Relaxed structures: PbTe

Biaxial strain was applied to PbTe in the (001) plane. Positive strain is tensile. The atoms and the rest of the lattice relaxed, so that the only stress is the imposed one.

PbTe (Fm-3m), -2% biaxial strain in the (001) plane, relaxed in PBEsol (VASP):
{"group": "I4/mmm", "cell": {"a": 4.465, "c": 6.452}, "sites": [["Pb", "2b", 0, 0, 0.5], ["Te", "2a", 0, 0, 0]]}

PbTe (Fm-3m), -2% biaxial strain in the (001) plane, relaxed in WC (GPAW):
{"group": "I4/mmm", "cell": {"a": 4.458, "c": 6.443}, "sites": [["Pb", "2b", 0, 0, 0.5], ["Te", "2a", 0, 0, 0]]}

PbTe (Fm-3m), -2% biaxial strain in the (001) plane, relaxed in LDA (CP2K):
{"group": "I4/mmm", "cell": {"a": 4.403, "c": 6.362}, "sites": [["Pb", "2b", 0, 0, 0.5], ["Te", "2a", 0, 0, 0]]}

PbTe (Fm-3m), -1% biaxial strain in the (001) plane, relaxed in PBEsol (VASP):
{"group": "I4/mmm", "cell": {"a": 4.511, "c": 6.448}, "sites": [["Pb", "2b", 0, 0, 0.5], ["Te", "2a", 0, 0, 0]]}

PbTe (Fm-3m), -1% biaxial strain in the (001) plane, relaxed in WC (GPAW):
{"group": "I4/mmm", "cell": {"a": 4.504, "c": 6.438}, "sites": [["Pb", "2b", 0, 0, 0.5], ["Te", "2a", 0, 0, 0]]}

PbTe (Fm-3m), -1% biaxial strain in the (001) plane, relaxed in LDA (CP2K):
{"group": "I4/mmm", "cell": {"a": 4.448, "c": 6.359}, "sites": [["Pb", "2b", 0, 0, 0.5], ["Te", "2a", 0, 0, 0]]}

PbTe (Fm-3m), +1% biaxial strain in the (001) plane, relaxed in WC (GPAW):
{"group": "I4/mmm", "cell": {"a": 4.595, "c": 6.428}, "sites": [["Pb", "2b", 0, 0, 0.5], ["Te", "2a", 0, 0, 0]]}

PbTe (Fm-3m), +1% biaxial strain in the (001) plane, relaxed in LDA (CP2K):
{"group": "I4/mmm", "cell": {"a": 4.538, "c": 6.351}, "sites": [["Pb", "2b", 0, 0, 0.5], ["Te", "2a", 0, 0, 0]]}

PbTe (Fm-3m), +2% biaxial strain in the (001) plane, relaxed in PBEsol (VASP):
{"group": "I4/mmm", "cell": {"a": 4.648, "c": 6.434}, "sites": [["Pb", "2b", 0, 0, 0.5], ["Te", "2a", 0, 0, 0]]}

PbTe (Fm-3m), +2% biaxial strain in the (001) plane, relaxed in WC (GPAW):
{"group": "I4/mmm", "cell": {"a": 4.64, "c": 6.423}, "sites": [["Pb", "2b", 0, 0, 0.5], ["Te", "2a", 0, 0, 0]]}

PbTe (Fm-3m), +2% biaxial strain in the (001) plane, relaxed in LDA (CP2K):
{"group": "I4/mmm", "cell": {"a": 4.583, "c": 6.346}, "sites": [["Pb", "2b", 0, 0, 0.5], ["Te", "2a", 0, 0, 0]]}

PbTe (Fm-3m), +2% biaxial strain in the (001) plane, other dimensions held, relaxed in PBEsol (VASP):
{"group": "I4/mmm", "cell": {"a": 4.648, "c": 6.444}, "sites": [["Pb", "2b", 0, 0, 0.5], ["Te", "2a", 0, 0, 0]]}

PbTe (Fm-3m), +2% biaxial strain in the (001) plane, other dimensions held, relaxed in WC (GPAW):
{"group": "I4/mmm", "cell": {"a": 4.64, "c": 6.433}, "sites": [["Pb", "2b", 0, 0, 0.5], ["Te", "2a", 0, 0, 0]]}

PbTe (Fm-3m), +2% biaxial strain in the (001) plane, other dimensions held, relaxed in LDA (CP2K):
{"group": "I4/mmm", "cell": {"a": 4.583, "c": 6.354}, "sites": [["Pb", "2b", 0, 0, 0.5], ["Te", "2a", 0, 0, 0]]}
